Relaxed structures: Mg3Zn5S7Se

In Mg3Zn5S7Se, every Zn atom was replaced by Cu, Cd or Hg. Each began in the structure of Mg3Zn5S7Se, and the atoms and the lattice relaxed within its symmetry.

Mg3Cd5S7Se (P3m1), held on the lattice of Mg3Zn5S7Se, relaxed in PBEsol (GPAW):
{"group": "P3m1", "cell": {"a": 3.885, "c": 25.482}, "sites": [["Cd", "1a", 0, 0, 0.3711], ["Cd", "1a", 0, 0, 0.8706], ["Cd", "1b", "1/3", "2/3", 0.0107], ["Cd", "1b", "1/3", "2/3", 0.4987], ["Cd", "1c", "2/3", "1/3", 0.6269], ["Mg", "1b", "1/3", "2/3", 0.2465], ["Mg", "1b", "1/3", "2/3", 0.7461], ["Mg", "1c", "2/3", "1/3", 0.1303], ["S", "1a", 0, 0, 0.4653], ["S", "1b", "1/3", "2/3", 0.1046], ["S", "1b", "1/3", "2/3", 0.3377], ["S", "1b", "1/3", "2/3", 0.593], ["S", "1b", "1/3", "2/3", 0.8372], ["S", "1c", "2/3", "1/3", 0.2215], ["S", "1c", "2/3", "1/3", 0.7214], ["Se", "1a", 0, 0, 0.9685]]}
